Relaxed structures from a DFT study of interstitial N in TiO2 (P42/mnm)

They can include metastable forms and reference structures, such as a clean host or a free molecule. Learned potentials proposed many of the starting structures, and made any amorphous part.

A periodic cell (NO128Ti64, charge -2, atomic moments summing to 0.8 μB), relaxed in r2SCAN:
193
Lattice="-9.1927 -9.1927 0 9.1927 -9.1927 0 0 -9.1927 11.8124" pbc="T T T"
O 0.782 -16.2 0.004
O -1.46 -15.154 0.002
O 3.208 -15.165 0.002
Ti 0.104 -14.02 0.001
O -3.195 -12.404 0.002
O 1.407 -12.407 0.001
O -5.981 -10.616 0.004
O -1.39 -10.594 0.002
O 3.192 -10.597 0.003
Ti 0.01 -9.192 0.002
Ti 4.576 -9.202 0.002
Ti -4.769 -9.108 0.004
Ti -9.005 -9.009 0.004
N -7.103 -8.399 0.001
O -3.191 -7.799 0.003
O 1.404 -7.798 0.002
O 5.989 -7.805 0.002
O -1.391 -6.007 0.003
O 3.202 -5.998 0.003
Ti -4.61 -4.62 0.005
Ti -0.002 -4.629 0.007
Ti 4.599 -4.612 0.005
O -3.194 -3.201 0.002
O 1.406 -3.222 0.004
O -1.389 -1.399 0.003
Ti 2.242 -16.153 1.416
O -0.897 -12.912 1.447
Ti 6.922 -11.469 1.442
O -0.909 -17.499 1.49
Ti -2.318 -16.128 1.49
O -3.706 -14.7 1.483
O -5.493 -12.897 1.481
O 3.696 -12.893 1.485
Ti -6.924 -11.517 1.495
Ti -2.294 -11.502 1.468
Ti 2.272 -11.52 1.472
O -8.327 -10.144 1.498
O -3.703 -10.105 1.452
O 0.907 -10.093 1.477
O 5.498 -10.095 1.475
O -0.888 -8.296 1.478
O 3.699 -8.296 1.479
Ti -2.308 -6.925 1.475
Ti 2.306 -6.898 1.49
O -3.689 -5.507 1.48
O 0.905 -5.505 1.481
O -0.89 -3.702 1.477
O 1.006 -14.54 1.621
O -5.338 -8.202 1.601
Ti -0.021 -18.425 2.949
O 1.398 -17.001 2.932
O -1.398 -15.184 2.946
Ti 4.584 -13.811 2.95
Ti -0.055 -13.725 2.934
O 5.995 -12.403 2.95
O -5.985 -10.596 2.946
Ti -4.531 -9.251 2.939
O -3.196 -16.989 2.962
O 3.216 -15.199 2.964
Ti -4.59 -13.786 2.953
O -7.781 -12.405 2.966
O -3.187 -12.395 2.961
O 1.378 -12.332 2.985
O -1.388 -10.595 2.953
O 3.209 -10.594 2.951
O 7.787 -10.597 2.962
Ti 0.007 -9.199 2.963
Ti 4.6 -9.225 2.962
O -3.134 -7.822 2.982
O 1.405 -7.799 2.957
O -1.391 -5.993 2.953
O 3.202 -5.997 2.961
Ti -0.019 -4.599 2.965
O 0.908 -19.29 4.427
O -0.893 -17.487 4.427
O 3.709 -17.494 4.438
Ti -2.274 -16.075 4.435
Ti 2.313 -16.076 4.382
O -3.689 -14.691 4.434
O 0.904 -14.687 4.438
O 5.508 -14.693 4.435
O -5.487 -12.89 4.436
O 3.7 -12.891 4.433
O 8.299 -12.895 4.427
Ti -6.874 -11.481 4.44
Ti 2.313 -11.48 4.432
Ti 6.872 -11.524 4.411
O 0.912 -10.083 4.439
O 5.497 -10.097 4.427
O -0.882 -8.291 4.439
O 3.702 -8.293 4.427
Ti -2.285 -6.885 4.433
O 0.909 -5.503 4.427
O -0.894 -12.872 4.47
Ti -2.278 -11.481 4.454
O -3.67 -10.096 4.466
Ti 2.3 -6.905 4.454
O -1.391 -19.785 5.896
Ti -4.596 -18.351 5.921
Ti 0.008 -18.384 5.902
Ti 4.595 -18.35 5.897
O -3.185 -16.98 5.904
O 1.406 -16.99 5.904
O 6.008 -16.98 5.916
O -5.986 -15.192 5.914
O -1.381 -15.188 5.902
O 3.205 -15.191 5.903
Ti -9.147 -13.804 5.924
Ti -4.594 -13.801 5.91
Ti 0.046 -13.801 5.894
Ti 4.595 -13.798 5.909
O -7.776 -12.388 5.904
O -3.195 -12.397 5.91
O 1.417 -12.388 5.915
O 5.997 -12.397 5.908
O -5.983 -10.585 5.903
O -1.391 -10.593 5.922
O 3.209 -10.584 5.917
Ti 0.005 -9.188 5.919
O 1.407 -7.799 5.914
O -1.381 -5.995 5.917
O -0.895 -22.065 7.346
Ti -2.279 -20.673 7.366
Ti 2.32 -20.675 7.391
O -3.669 -19.29 7.351
O 0.914 -19.276 7.377
O -5.482 -17.495 7.38
O -0.881 -17.484 7.379
O 3.702 -17.485 7.391
Ti -6.876 -16.079 7.435
Ti -2.283 -16.082 7.39
Ti 2.297 -16.097 7.364
Ti 6.928 -16.086 7.388
O -8.286 -14.688 7.378
O -3.684 -14.694 7.382
O 0.909 -14.695 7.391
O 5.503 -14.691 7.383
O -5.491 -12.892 7.385
O -0.892 -12.895 7.39
O 3.705 -12.89 7.383
Ti -2.32 -11.525 7.409
Ti 2.324 -11.484 7.385
O -3.693 -10.097 7.39
O 0.908 -10.098 7.391
O -0.893 -8.293 7.39
O 1.379 -21.525 8.834
O -3.133 -17.016 8.837
Ti -0.047 -22.908 8.881
O -3.186 -21.588 8.857
O -1.387 -19.788 8.864
O 3.212 -19.786 8.866
Ti -4.531 -18.447 8.88
Ti 0.01 -18.392 8.856
Ti 4.607 -18.41 8.857
O -7.792 -17.003 8.884
O 1.404 -16.991 8.86
O 5.997 -16.988 8.857
O -5.975 -15.2 8.853
O -1.389 -15.185 8.866
O 3.203 -15.19 8.857
O 7.796 -15.183 8.873
Ti -4.607 -13.812 8.871
Ti -0.016 -13.791 8.857
Ti 4.615 -13.799 8.862
O -3.197 -12.404 8.868
O 1.411 -12.403 8.854
O -1.405 -10.597 8.855
O 3.208 -10.596 8.874
Ti -0.007 -9.248 8.877
O 1.005 -23.736 10.195
O -5.336 -17.397 10.216
O 3.698 -22.086 10.333
Ti 2.283 -20.705 10.35
O 0.909 -19.286 10.338
O 5.499 -19.287 10.342
O -0.888 -17.488 10.337
O 3.699 -17.488 10.337
O 8.287 -17.498 10.327
Ti -2.307 -16.116 10.345
Ti 2.305 -16.087 10.329
Ti 6.892 -16.122 10.328
O -3.689 -14.7 10.339
O 0.905 -14.697 10.338
O 5.488 -14.701 10.334
O -0.889 -12.894 10.342
O 3.7 -12.898 10.336
Ti 2.285 -11.536 10.332
O 0.866 -10.146 10.32
O -0.894 -22.106 10.368
Ti -2.294 -20.695 10.351
O -3.701 -19.298 10.365
Ti -6.949 -16.153 10.4
Ti -2.267 -11.474 10.375

A periodic cell (NO128Ti64, atomic moments summing to 0.8 μB), relaxed in r2SCAN:
193
Lattice="-9.1927 -9.1927 0 9.1927 -9.1927 0 0 -9.1927 11.8124" pbc="T T T"
O 1.398 -16.985 0.003
O -1.409 -15.188 -0.001
O -3.203 -12.401 0.005
O -6.001 -10.585 0.002
Ti 4.582 -9.184 0.004
Ti 9.188 -9.192 0.005
O 1.366 -7.824 0.009
O 5.968 -7.785 0.005
O 3.182 -6.009 0.01
Ti -0.006 -4.596 -0.001
Ti 4.576 -4.6 0.003
O -3.199 -3.202 0.001
O 1.388 -3.193 0
O -1.399 -1.399 0
O 0.66 -10.552 0.985
O -0.876 -12.852 1.447
Ti -2.312 -11.465 1.445
O -0.906 -17.48 1.474
Ti -2.308 -16.079 1.48
Ti 2.293 -16.081 1.473
O -3.705 -14.681 1.475
O 0.885 -14.7 1.488
O -5.504 -12.883 1.475
O 3.729 -12.904 1.482
Ti -6.9 -11.488 1.47
Ti 2.337 -11.534 1.452
Ti 6.896 -11.496 1.476
O -8.297 -10.089 1.474
O -3.712 -10.092 1.482
O 5.506 -10.083 1.458
O -5.492 -8.279 1.472
O -0.888 -8.308 1.455
O 3.657 -8.323 1.508
Ti -2.345 -6.852 1.472
Ti 2.284 -6.893 1.504
O -3.699 -5.5 1.477
O 0.899 -5.485 1.467
O -0.912 -3.703 1.48
N 1.276 -9.95 1.982
Ti -0.001 -18.382 2.935
O 1.397 -16.987 2.95
O -1.41 -15.165 2.947
Ti -4.592 -13.768 2.944
Ti -0.007 -13.762 2.938
O -7.8 -12.387 2.947
O -3.186 -12.374 2.938
O -6.002 -10.582 2.948
O 7.793 -10.591 2.947
O -1.386 -10.547 2.946
O 3.209 -5.992 2.948
O -3.196 -16.978 2.952
O 3.197 -15.184 2.95
Ti 4.566 -13.763 2.983
O 1.408 -12.395 2.959
O 5.981 -12.382 2.96
O 3.38 -10.71 3.049
Ti -4.605 -9.182 2.954
Ti 4.594 -9.243 2.961
O -3.179 -7.801 2.96
O 1.324 -7.672 3.003
O -1.389 -6.012 2.956
Ti 0.003 -4.601 2.96
Ti -0.178 -9.024 3.059
O 0.893 -19.28 4.415
O -0.908 -17.478 4.413
O 3.694 -17.479 4.428
Ti -2.313 -16.079 4.41
Ti 2.287 -16.077 4.427
O -3.696 -14.673 4.419
O 0.896 -14.682 4.423
O 5.491 -14.679 4.436
O -5.497 -12.879 4.421
O -0.899 -12.871 4.425
O 8.283 -12.888 4.422
Ti -6.899 -11.487 4.422
Ti -2.297 -11.478 4.427
Ti 6.891 -11.483 4.428
Ti 2.268 -11.438 4.424
O -3.696 -10.085 4.428
O 3.679 -8.3 4.424
Ti 2.307 -6.887 4.442
O 0.905 -5.465 4.449
O 3.67 -12.93 4.458
O 0.892 -10.057 4.487
O 5.543 -10.053 4.467
Ti -2.348 -6.836 4.452
O -0.918 -8.236 4.56
O 1.393 -21.574 5.901
O -1.393 -19.791 5.905
Ti -4.602 -18.368 5.909
Ti -0.021 -18.373 5.863
Ti 4.592 -18.38 5.906
O -3.213 -16.959 5.9
O 1.389 -16.986 5.897
O 5.977 -16.973 5.914
O -5.99 -15.166 5.918
O -1.398 -15.177 5.896
O 3.193 -15.198 5.912
O 7.769 -15.162 5.925
Ti -4.586 -13.787 5.889
Ti 0.003 -13.785 5.898
Ti 4.565 -13.777 5.928
Ti 9.182 -13.781 5.906
O -3.194 -12.377 5.895
O 1.398 -12.387 5.915
O 5.978 -12.39 5.9
O -5.996 -10.587 5.895
O -1.398 -10.582 5.911
O 3.203 -10.591 5.922
O 1.407 -7.779 5.926
Ti 0.037 -9.207 5.967
O 0.902 -19.288 7.344
O -0.912 -22.073 7.383
Ti -2.318 -20.683 7.371
Ti 2.31 -20.691 7.369
O -3.702 -19.274 7.382
O -5.503 -17.471 7.384
O -0.911 -17.485 7.351
O 3.687 -17.488 7.385
Ti -6.895 -16.07 7.391
Ti -2.297 -16.076 7.364
Ti 2.284 -16.095 7.381
Ti 6.884 -16.092 7.398
O -8.305 -14.683 7.384
O -3.693 -14.671 7.371
O 0.895 -14.688 7.381
O 5.477 -14.696 7.398
O -5.492 -12.876 7.369
O -0.899 -12.882 7.382
O 3.68 -12.896 7.395
Ti -2.293 -11.48 7.379
Ti 2.299 -11.498 7.382
O -3.7 -10.088 7.383
O 0.899 -10.095 7.42
O -0.904 -8.281 7.421
O -3.222 -21.588 8.842
O 1.396 -21.588 8.841
O -1.417 -19.786 8.841
O 3.192 -19.784 8.844
Ti 0.019 -18.428 8.775
O -3.217 -16.966 8.846
Ti -4.608 -13.76 8.838
Ti -0.022 -22.977 8.851
Ti -4.606 -18.377 8.857
Ti 4.591 -18.386 8.861
O -7.789 -16.99 8.859
O 1.386 -16.993 8.853
O 5.982 -16.989 8.871
O -5.996 -15.167 8.866
O -1.413 -15.174 8.853
O 3.182 -15.194 8.868
O 7.765 -15.171 8.866
Ti -0.005 -13.785 8.855
Ti 4.598 -13.797 8.87
O -3.191 -12.387 8.852
O 1.393 -12.393 8.867
O -1.405 -10.584 8.867
O 3.187 -10.586 8.86
Ti -0.014 -9.176 8.888
O -0.942 -17.462 10.235
O 0.86 -23.924 10.301
O -0.896 -22.062 10.341
O 3.736 -22.051 10.312
Ti -2.315 -20.682 10.323
Ti 2.27 -20.683 10.319
O -3.736 -19.292 10.316
O 0.86 -19.28 10.288
O 5.482 -19.287 10.346
O -5.501 -17.473 10.341
O 3.679 -17.488 10.339
O 8.283 -17.477 10.35
Ti -6.905 -16.081 10.332
Ti 2.29 -16.085 10.331
Ti -2.363 -16.031 10.313
O -3.711 -14.68 10.331
O 0.889 -14.697 10.338
O 5.48 -14.691 10.345
O -0.907 -12.887 10.335
O 3.685 -12.89 10.343
Ti -2.304 -11.488 10.335
Ti 2.292 -11.487 10.331
O 0.895 -10.088 10.347
Ti 6.887 -16.076 10.352
O 1.512 -21.755 11.717
Ti -0.124 -18.245 11.658
O 3.187 -24.361 11.807
Ti 0.029 -22.983 11.796
Ti 4.578 -22.961 11.802
O 3.179 -19.783 11.803
O -1.53 -19.704 11.753
Ti -4.601 -18.382 11.803
O -3.191 -16.993 11.804
O -1.402 -15.197 11.806

A periodic cell (NO128Ti64, charge +2, atomic moments summing to 0.8 μB), relaxed in r2SCAN:
193
Lattice="-9.1927 -9.1927 0 9.1927 -9.1927 0 0 -9.1927 11.8124" pbc="T T T"
Ti 0.022 -18.383 0.032
O 1.401 -16.977 0.008
O -1.382 -15.183 0.019
Ti -4.617 -13.781 0.022
O -3.187 -12.406 0
O 1.412 -12.386 0.005
O 3.213 -10.586 0.012
Ti 4.608 -9.18 0.033
O 6.004 -7.791 0.019
O -5.95 -6.017 0.015
Ti -0.047 -4.603 0.017
O -3.186 -3.2 0.004
O 1.364 -3.206 0.002
O -1.375 -1.415 0.017
O 3.69 -12.88 1.444
Ti -6.923 -11.517 1.429
O -3.726 -10.165 1.431
O 0.917 -10.092 1.424
O -5.549 -8.373 1.449
O -0.911 -8.329 1.446
Ti -2.358 -6.953 1.354
O -0.885 -17.485 1.493
Ti -2.286 -16.072 1.467
Ti 2.349 -16.108 1.483
O -3.699 -14.685 1.483
O 0.933 -14.688 1.499
O -5.504 -12.881 1.484
O -0.882 -12.889 1.48
Ti -2.272 -11.525 1.469
Ti 2.302 -11.497 1.463
Ti 6.905 -11.489 1.473
O -8.284 -10.099 1.486
O 5.509 -10.094 1.488
O 3.718 -8.285 1.48
Ti 2.291 -6.887 1.477
O -3.647 -5.464 1.51
O 0.893 -5.511 1.473
O -0.949 -3.778 1.522
O -3.342 -7.887 2.745
Ti 0.073 -9.25 2.842
Ti 0.006 -13.779 2.935
Ti 4.541 -13.658 2.911
O -1.392 -10.57 2.949
Ti -4.647 -9.406 2.865
O 1.441 -7.818 2.932
Ti 0.003 -18.393 2.966
O -3.186 -16.984 2.958
O 1.442 -17.001 2.979
O -1.384 -15.179 2.957
O 3.277 -15.206 2.967
Ti -4.588 -13.785 2.96
O -7.811 -12.429 2.952
O -3.185 -12.391 2.954
O 1.386 -12.362 2.951
O 5.967 -12.347 2.959
O -6.051 -10.623 2.963
O 3.183 -10.568 2.953
O 7.815 -10.605 2.958
Ti 4.609 -9.191 2.958
O -1.249 -6.285 3.014
O 3.194 -5.981 2.96
Ti 0.068 -4.587 2.985
N -1.563 -7.013 4.107
O -0.824 -8.092 4.287
O 0.898 -19.306 4.43
O -0.88 -17.478 4.429
O 3.892 -17.385 4.433
Ti -2.29 -16.082 4.404
Ti 2.237 -16.041 4.433
O -3.688 -14.684 4.427
O 0.93 -14.675 4.43
O 5.493 -14.534 4.434
O -5.497 -12.886 4.433
O -0.886 -12.886 4.432
O 8.265 -12.934 4.415
O 3.654 -12.84 4.431
Ti -2.27 -11.483 4.428
Ti 6.906 -11.491 4.439
Ti 2.259 -11.439 4.419
O -3.707 -10.118 4.421
O 5.502 -10.092 4.434
O 0.84 -10.042 4.432
O 3.706 -8.287 4.432
Ti -3.645 -7.125 4.411
Ti 2.328 -6.909 4.429
Ti -6.947 -11.554 4.473
O 0.894 -5.515 4.454
O 1.397 -21.586 5.927
O -1.385 -19.781 5.898
Ti -4.586 -18.385 5.909
Ti 0.007 -18.385 5.898
O -3.189 -16.986 5.893
O 1.447 -17.002 5.887
O -5.98 -15.188 5.901
O -1.385 -15.182 5.895
O 3.258 -15.191 5.891
Ti -4.576 -13.787 5.9
Ti 0.001 -13.775 5.921
Ti 9.149 -13.834 5.92
O -3.18 -12.387 5.908
O 1.383 -12.364 5.905
O 5.992 -12.366 5.925
O -6.021 -10.609 5.897
O 3.178 -10.567 5.904
O -1.407 -10.543 5.897
O 1.394 -7.782 5.915
O 5.962 -17.075 6.02
Ti 4.545 -13.656 5.97
Ti -4.621 -9.38 6.003
Ti 0.035 -9.191 5.999
O 7.843 -15.075 6.173
Ti -2.295 -16.087 7.333
O -0.853 -22.014 7.432
Ti -2.253 -20.677 7.407
Ti 2.27 -20.726 7.439
O -3.696 -19.284 7.378
O 0.908 -19.293 7.377
O -5.49 -17.482 7.38
O -0.881 -17.48 7.364
O 3.694 -17.525 7.389
Ti -6.892 -16.056 7.386
Ti 2.35 -16.092 7.381
Ti 6.919 -16.037 7.378
O -8.241 -14.657 7.426
O -3.685 -14.687 7.377
O 0.923 -14.689 7.372
O 5.463 -14.665 7.378
O -5.488 -12.887 7.381
O -0.887 -12.891 7.381
O 3.673 -12.854 7.415
Ti -2.258 -11.515 7.389
Ti 2.293 -11.474 7.368
O -3.699 -10.138 7.429
O 0.891 -10.066 7.378
O -0.904 -8.284 7.401
Ti -4.596 -18.394 8.828
Ti 0.035 -18.39 8.828
O -3.191 -16.992 8.84
O 1.412 -16.982 8.846
O -1.389 -15.191 8.837
Ti -4.599 -13.776 8.843
O 1.38 -12.382 8.845
Ti -0.008 -22.978 8.87
O -3.185 -21.588 8.858
O 1.417 -21.585 8.891
O -1.402 -19.759 8.873
O 3.203 -19.792 8.866
Ti 4.61 -18.347 8.914
O -7.791 -16.98 8.869
O 5.982 -16.982 8.913
O -5.97 -15.192 8.874
O 3.214 -15.193 8.86
O 7.8 -15.174 8.908
Ti 0.032 -13.813 8.874
Ti 4.634 -13.811 8.899
O -3.178 -12.396 8.859
O -1.382 -10.592 8.864
O 3.177 -10.583 8.855
Ti -0.022 -9.154 8.919
O 3.722 -22.089 10.348
Ti -2.294 -20.69 10.345
O -3.713 -19.306 10.322
O 0.91 -19.281 10.322
O -5.504 -17.499 10.325
O -0.893 -17.475 10.309
Ti -6.893 -16.083 10.337
Ti -2.285 -16.091 10.251
Ti 2.291 -16.084 10.34
Ti 6.885 -16.086 10.341
O -3.672 -14.693 10.325
O 0.899 -14.695 10.341
O -0.9 -12.909 10.335
O 3.685 -12.889 10.336
Ti -2.297 -11.484 10.335
Ti 2.283 -11.506 10.302
O 0.899 -10.086 10.342
O 0.926 -23.876 10.351
O -0.881 -22.077 10.358
Ti 2.34 -20.665 10.352
O 5.509 -19.289 10.352
O 3.693 -17.493 10.357
O 8.291 -17.484 10.36
O 5.498 -14.682 10.354
Ti -0.026 -18.363 11.75
Ti 0.035 -23.001 11.807
O -6.019 -19.814 11.801
O -1.398 -19.784 11.808
Ti -4.647 -18.413 11.756
O -3.217 -17.013 11.772
O 1.4 -16.985 11.807
O -1.405 -15.217 11.798
O 3.204 -15.185 11.805
Ti -4.54 -13.828 11.782

A periodic cell (NO52Ti26, charge -1), relaxed in r2SCAN:
79
Lattice="9.1927 0 -2.9531 0 4.5963 -8.8593 4.5963 9.1927 0" pbc="T T T"
O 8.298 5.516 -10.346
Ti 6.885 6.915 -10.348
O 9.549 7.741 -10.349
N 10.583 8.718 -10.347
O 8.297 10.074 -10.345
Ti 11.452 11.491 -10.349
O 10.107 12.915 -10.349
Ti 4.597 4.609 -8.867
Ti 9.196 4.585 -8.882
O 1.453 5.964 -8.893
O 5.987 5.995 -8.883
O 3.28 7.741 -8.918
Ti 9.245 9.141 -8.891
Ti 4.594 9.185 -8.866
O 6 10.592 -8.867
O 7.81 12.389 -8.876
O 12.416 12.409 -8.88
O 10.643 5.965 -8.844
O 7.676 7.845 -8.808
O 10.557 10.717 -8.819
O 0.915 3.71 -7.392
O 5.516 3.738 -7.384
O 3.714 5.511 -7.397
O 8.303 5.509 -7.391
Ti 2.304 6.874 -7.391
Ti 6.897 6.897 -7.393
O 5.475 8.3 -7.38
O 10.107 8.284 -7.415
O 3.671 10.086 -7.388
O 8.314 10.107 -7.403
O 12.896 10.104 -7.393
Ti 6.917 11.473 -7.403
Ti 11.52 11.506 -7.397
O 3.199 3.207 -5.922
O 7.806 3.22 -5.899
Ti 4.619 4.59 -5.913
Ti 9.199 4.638 -5.898
O 5.992 6.003 -5.884
O 10.611 5.998 -5.907
O 3.279 7.743 -5.869
O 7.803 7.799 -5.924
Ti 4.587 9.178 -5.914
Ti 9.192 9.235 -5.934
O 6 10.599 -5.924
O 10.592 10.603 -5.94
Ti 2.281 2.317 -4.454
O 5.47 3.683 -4.454
O 10.116 8.335 -4.467
O 8.295 10.097 -4.452
O 8.31 0.914 -4.432
Ti 6.912 2.305 -4.446
O 0.902 3.702 -4.435
O 10.111 3.691 -4.421
O 3.708 5.488 -4.419
O 8.329 5.517 -4.437
Ti 2.329 6.881 -4.434
Ti 6.926 6.897 -4.444
Ti 11.517 6.932 -4.432
O 5.532 8.316 -4.428
O 1.409 1.407 -2.972
O 5.991 1.397 -2.953
O 3.213 3.197 -2.972
O 7.675 3.256 -3.022
Ti 4.605 4.608 -2.966
O 6.009 5.992 -2.967
O 10.562 6.12 -3.015
O 3.22 7.816 -2.976
O 7.819 7.788 -2.957
O 12.415 7.811 -2.954
Ti 4.628 9.191 -2.964
Ti 9.216 9.197 -2.983
Ti 9.245 4.549 -2.944
O 3.707 0.886 -1.507
Ti 2.342 2.292 -1.499
O 5.496 3.709 -1.489
O 3.7 5.502 -1.486
Ti 6.94 6.86 -1.493
O 5.507 8.29 -1.489
Ti 4.621 9.192 -0.018

A periodic cell (NO52Ti26, charge +3), relaxed in HSE06:
79
Lattice="9.1927 0 -2.9531 0 4.5963 -8.8593 4.5963 9.1927 0" pbc="T T T"
Ti 6.917 6.964 -10.455
O 10.122 8.291 -10.396
O 8.261 5.543 -10.333
O 8.322 10.069 -10.345
Ti 11.376 11.554 -10.346
O 10.113 12.936 -10.322
Ti 9.368 9.083 -8.997
O 5.849 10.528 -9.029
O 1.368 6.01 -8.864
O 6.045 6.059 -8.854
O 7.825 7.868 -8.851
Ti 4.546 8.964 -8.937
O 10.685 10.582 -8.897
O 12.456 12.376 -8.878
Ti 9.116 4.738 -8.806
Ti 4.826 4.756 -8.818
O 10.571 6.032 -8.848
O 3.17 7.744 -8.844
O 7.974 12.09 -8.719
N 7.636 11.324 -7.794
O 8.389 10.391 -7.526
O 5.538 3.735 -7.384
O 0.876 3.846 -7.387
O 3.707 5.462 -7.401
O 8.298 5.529 -7.361
Ti 2.295 6.747 -7.394
Ti 6.99 7.039 -7.398
O 5.497 8.291 -7.395
O 10.065 8.362 -7.374
O 12.891 10.037 -7.375
O 3.879 10.18 -7.379
Ti 5.467 11.266 -7.394
Ti 11.629 11.448 -7.409
Ti 11.487 6.881 -7.317
O 7.819 3.184 -5.923
Ti 4.612 4.542 -5.938
Ti 9.254 4.523 -5.927
O 10.594 6.025 -5.904
O 6.037 6.057 -5.919
O 3.164 7.776 -5.93
O 7.814 7.863 -5.912
O 10.593 10.623 -5.919
Ti 4.547 8.982 -5.824
O 5.951 10.521 -5.812
O 3.298 3.273 -5.718
Ti 9.374 9.119 -5.745
Ti 2.37 2.339 -4.529
Ti 6.829 2.338 -4.469
Ti 6.923 6.845 -4.547
O 12.876 10.09 -4.457
O 0.896 3.734 -4.449
O 10.103 3.716 -4.441
O 5.542 3.752 -4.42
O 3.717 5.543 -4.415
O 8.321 5.517 -4.447
Ti 11.603 6.833 -4.42
O 5.487 8.26 -4.396
O 10.12 8.309 -4.374
O 8.327 10.073 -4.421
Ti 9.079 0.114 -2.994
O 6.008 1.449 -2.954
O 7.811 3.216 -2.985
Ti 4.49 4.564 -3.021
Ti 9.15 4.682 -2.992
O 5.999 5.987 -2.983
O 1.401 1.389 -2.93
O 3.194 3.167 -2.945
O 10.621 6.017 -2.939
O 3.186 7.784 -2.935
O 7.787 7.789 -2.92
O 12.47 7.757 -2.936
Ti 4.671 9.2 -2.92
Ti 9.044 9.225 -2.881
Ti 6.784 6.819 -1.633
Ti 2.213 2.281 -1.518
O 5.474 3.675 -1.514
O 3.655 5.425 -1.499
O 3.684 0.861 -1.411
O 5.511 8.312 -1.45

A periodic cell (NO52Ti26, charge +2, net moment 1 μB), relaxed in HSE06:
79
Lattice="9.1927 0 -2.9531 0 4.5963 -8.8593 4.5963 9.1927 0" pbc="T T T"
Ti 6.901 6.94 -10.421
O 10.109 8.286 -10.388
O 8.316 10.047 -10.378
O 8.26 5.531 -10.333
Ti 11.413 11.558 -10.347
O 10.12 12.925 -10.341
O 5.864 10.513 -9.083
Ti 9.321 9.108 -8.955
O 1.371 6.006 -8.854
O 6.015 6.023 -8.852
O 7.809 7.829 -8.864
Ti 4.544 9.006 -8.936
O 10.703 10.564 -8.92
O 12.406 12.409 -8.851
Ti 4.763 4.687 -8.823
Ti 9.11 4.726 -8.791
O 10.575 6.022 -8.846
O 3.169 7.759 -8.838
O 7.984 12.1 -8.828
N 7.693 11.366 -7.76
O 8.436 10.309 -7.576
O 5.509 3.713 -7.369
O 0.843 3.809 -7.383
O 3.693 5.457 -7.4
O 8.292 5.529 -7.359
Ti 2.275 6.775 -7.394
Ti 6.949 7.012 -7.398
O 5.495 8.301 -7.399
O 10.064 8.347 -7.381
O 12.894 10.052 -7.376
O 3.942 10.232 -7.384
Ti 5.643 11.249 -7.407
Ti 11.6 11.45 -7.409
Ti 11.495 6.884 -7.322
O 7.807 3.186 -5.923
Ti 9.24 4.527 -5.908
Ti 4.595 4.558 -5.937
O 6.027 6.048 -5.917
O 10.591 6.021 -5.915
O 3.167 7.791 -5.934
O 7.794 7.856 -5.922
O 10.6 10.62 -5.912
Ti 4.543 9.018 -5.824
Ti 9.316 9.155 -5.795
O 5.984 10.508 -5.783
O 3.278 3.33 -5.633
Ti 6.827 2.345 -4.461
Ti 2.366 2.352 -4.487
Ti 6.923 6.827 -4.521
O 12.882 10.095 -4.457
O 0.873 3.727 -4.443
O 10.101 3.704 -4.448
O 5.547 3.754 -4.414
O 8.32 5.506 -4.444
O 3.733 5.573 -4.399
Ti 11.567 6.845 -4.423
O 5.479 8.261 -4.401
O 10.089 8.315 -4.42
O 8.323 10.091 -4.421
Ti 9.077 0.11 -2.998
O 6 1.432 -2.958
O 7.805 3.194 -2.972
Ti 4.533 4.603 -3.008
Ti 9.168 4.637 -2.967
O 6.016 5.99 -2.976
O 12.422 7.791 -2.972
O 1.4 1.392 -2.918
O 3.202 3.177 -2.917
O 10.63 6.008 -2.937
O 3.179 7.794 -2.936
O 7.799 7.796 -2.946
Ti 4.674 9.186 -2.919
Ti 9.086 9.226 -2.911
Ti 6.857 6.85 -1.596
Ti 2.246 2.277 -1.517
O 5.466 3.667 -1.507
O 3.649 5.44 -1.505
O 3.68 0.847 -1.426
O 5.515 8.322 -1.45

A periodic cell (NO52Ti26, charge +1), relaxed in HSE06:
79
Lattice="9.1927 0 -2.9531 0 4.5963 -8.8593 4.5963 9.1927 0" pbc="T T T"
O 8.271 5.428 -10.34
Ti 6.82 6.889 -10.31
O 10.087 8.269 -10.332
O 8.277 10.017 -10.33
Ti 11.32 11.53 -10.283
O 10.061 12.919 -10.317
O 1.3 5.948 -8.935
O 5.992 6.002 -8.869
O 3.2 7.73 -8.874
O 7.918 12.227 -8.903
O 12.415 12.358 -8.887
Ti 4.328 4.648 -8.796
Ti 9.116 4.725 -8.757
O 10.582 6.012 -8.807
O 7.8 7.739 -8.844
Ti 9.237 9.039 -8.85
Ti 4.51 9.165 -8.838
O 5.979 10.612 -8.844
O 10.588 10.586 -8.843
N 2.085 5.061 -8.196
O 1.254 4.067 -7.684
O 5.488 3.685 -7.393
O 8.301 5.484 -7.374
Ti 6.769 6.916 -7.392
O 5.488 8.29 -7.371
O 10.108 8.286 -7.365
O 3.677 10.041 -7.391
O 8.308 10.027 -7.377
O 12.905 10.078 -7.384
Ti 7.032 11.318 -7.436
Ti 11.489 11.531 -7.399
Ti 2.301 6.829 -7.317
O 4.018 5.672 -7.203
O 5.971 10.663 -5.966
O 3.225 3.191 -5.942
O 7.79 3.194 -5.907
Ti 9.208 4.521 -5.861
Ti 4.711 4.559 -5.903
O 10.601 5.966 -5.893
O 3.196 7.792 -5.863
O 7.813 7.79 -5.915
Ti 4.507 9.238 -5.908
Ti 9.277 9.188 -5.861
O 10.598 10.604 -5.911
O 6.127 5.965 -5.842
Ti 2.302 2.324 -4.542
O 0.888 3.708 -4.452
Ti 11.426 6.797 -4.454
Ti 7.009 6.941 -4.488
O 12.858 10.073 -4.486
Ti 6.874 2.316 -4.411
O 5.536 3.692 -4.377
O 10.098 3.664 -4.437
O 3.744 5.478 -4.414
O 8.339 5.481 -4.419
Ti 2.414 6.892 -4.385
O 5.521 8.31 -4.446
O 10.088 8.283 -4.407
O 8.302 10.079 -4.444
Ti 13.466 9.146 -3.058
O 1.427 1.417 -2.989
O 6.001 1.384 -2.955
O 7.807 3.149 -2.957
O 3.206 3.209 -3.002
Ti 4.735 9.191 -3.006
Ti 9.11 4.603 -2.887
Ti 4.677 4.675 -2.948
O 6.017 5.996 -2.947
O 10.575 5.979 -2.938
O 12.363 7.728 -2.932
O 3.192 7.751 -2.922
O 7.802 7.784 -2.92
Ti 9.175 9.191 -2.932
Ti 2.36 2.436 -1.61
O 3.671 0.905 -1.486
O 5.495 3.692 -1.472
O 3.693 5.46 -1.462
Ti 6.839 6.892 -1.488
O 5.471 8.288 -1.493
